Relaxed structures: TiCu3

A uniaxial stress strained TiCu3 along [010]. Positive strain is tensile. The atoms and the rest of the lattice relaxed, so that the only stress is the imposed one.

TiCu3 (Pmmn), relaxed in r2SCAN+D3(BJ)-ATM:
{"group": "Pmmn", "origin": 2, "cell": {"a": 4.253, "b": 5.361, "c": 4.368}, "sites": [["Cu", "2b", 0.25, 0.75, 0.1825], ["Cu", "4e", 0.25, 0.5037, 0.667], ["Ti", "2a", 0.25, 0.25, 0.16]]}

TiCu3 (Pmmn), -1% uniaxial strain along [010], relaxed in r2SCAN:
{"group": "Pmmn", "origin": 2, "cell": {"a": 4.279, "b": 5.329, "c": 4.407}, "sites": [["Cu", "2b", 0.25, 0.75, 0.1803], ["Cu", "4e", 0.25, 0.5035, 0.6647], ["Ti", "2a", 0.25, 0.25, 0.1573]]}

TiCu3 (Pmmn), -1% uniaxial strain along [010], relaxed in PBEsol:
{"group": "Pmmn", "origin": 2, "cell": {"a": 4.26, "b": 5.3, "c": 4.387}, "sites": [["Cu", "2b", 0.25, 0.75, 0.179], ["Cu", "4e", 0.25, 0.5033, 0.6652], ["Ti", "2a", 0.25, 0.25, 0.1583]]}

TiCu3 (Pmmn), -1% uniaxial strain along [010], relaxed in r2SCAN+D3(BJ)-ATM:
{"group": "Pmmn", "origin": 2, "cell": {"a": 4.262, "b": 5.307, "c": 4.39}, "sites": [["Cu", "2b", 0.25, 0.75, 0.1803], ["Cu", "4e", 0.25, 0.5034, 0.6648], ["Ti", "2a", 0.25, 0.25, 0.1574]]}

TiCu3 (Pmmn), -2% uniaxial strain along [010], relaxed in r2SCAN:
{"group": "Pmmn", "origin": 2, "cell": {"a": 4.288, "b": 5.275, "c": 4.429}, "sites": [["Cu", "2b", 0.25, 0.75, 0.1782], ["Cu", "4e", 0.25, 0.5032, 0.6626], ["Ti", "2a", 0.25, 0.25, 0.1549]]}

TiCu3 (Pmmn), -2% uniaxial strain along [010], relaxed in PBEsol:
{"group": "Pmmn", "origin": 2, "cell": {"a": 4.268, "b": 5.246, "c": 4.408}, "sites": [["Cu", "2b", 0.25, 0.75, 0.177], ["Cu", "4e", 0.25, 0.503, 0.6632], ["Ti", "2a", 0.25, 0.25, 0.156]]}

TiCu3 (Pmmn), -2% uniaxial strain along [010], relaxed in r2SCAN+D3(BJ)-ATM:
{"group": "Pmmn", "origin": 2, "cell": {"a": 4.27, "b": 5.254, "c": 4.412}, "sites": [["Cu", "2b", 0.25, 0.75, 0.1782], ["Cu", "4e", 0.25, 0.5031, 0.6627], ["Ti", "2a", 0.25, 0.25, 0.155]]}

TiCu3 (Pmmn), -3% uniaxial strain along [010], relaxed in r2SCAN:
{"group": "Pmmn", "origin": 2, "cell": {"a": 4.296, "b": 5.221, "c": 4.45}, "sites": [["Cu", "2b", 0.25, 0.75, 0.1763], ["Cu", "4e", 0.25, 0.5028, 0.6606], ["Ti", "2a", 0.25, 0.25, 0.1527]]}

TiCu3 (Pmmn), -3% uniaxial strain along [010], relaxed in PBEsol:
{"group": "Pmmn", "origin": 2, "cell": {"a": 4.277, "b": 5.193, "c": 4.43}, "sites": [["Cu", "2b", 0.25, 0.75, 0.1751], ["Cu", "4e", 0.25, 0.5027, 0.6613], ["Ti", "2a", 0.25, 0.25, 0.1539]]}

TiCu3 (Pmmn), -3% uniaxial strain along [010], relaxed in r2SCAN+D3(BJ)-ATM:
{"group": "Pmmn", "origin": 2, "cell": {"a": 4.279, "b": 5.2, "c": 4.434}, "sites": [["Cu", "2b", 0.25, 0.75, 0.1762], ["Cu", "4e", 0.25, 0.5028, 0.6606], ["Ti", "2a", 0.25, 0.25, 0.1528]]}

TiCu3 (Pmmn), -3% uniaxial strain along [010], relaxed in HSE06:
{"group": "Pmmn", "origin": 2, "cell": {"a": 4.341, "b": 5.254, "c": 4.48}, "sites": [["Cu", "2b", 0.25, 0.75, 0.1725], ["Cu", "4e", 0.25, 0.5037, 0.6596], ["Ti", "2a", 0.25, 0.25, 0.1504]]}

TiCu3 (Pmmn), -3% uniaxial strain along [010], other dimensions held, relaxed in r2SCAN:
{"group": "Pmmn", "origin": 2, "cell": {"a": 4.271, "b": 5.221, "c": 4.385}, "sites": [["Cu", "2b", 0.25, 0.75, 0.1777], ["Cu", "4e", 0.25, 0.5032, 0.6627], ["Ti", "2a", 0.25, 0.25, 0.1555]]}

TiCu3 (Pmmn), -3% uniaxial strain along [010], other dimensions held, relaxed in PBEsol:
{"group": "Pmmn", "origin": 2, "cell": {"a": 4.251, "b": 5.193, "c": 4.366}, "sites": [["Cu", "2b", 0.25, 0.75, 0.1766], ["Cu", "4e", 0.25, 0.5031, 0.6632], ["Ti", "2a", 0.25, 0.25, 0.1565]]}

TiCu3 (Pmmn), -3% uniaxial strain along [010], other dimensions held, relaxed in r2SCAN+D3(BJ)-ATM:
{"group": "Pmmn", "origin": 2, "cell": {"a": 4.253, "b": 5.2, "c": 4.368}, "sites": [["Cu", "2b", 0.25, 0.75, 0.1777], ["Cu", "4e", 0.25, 0.5032, 0.6628], ["Ti", "2a", 0.25, 0.25, 0.1556]]}
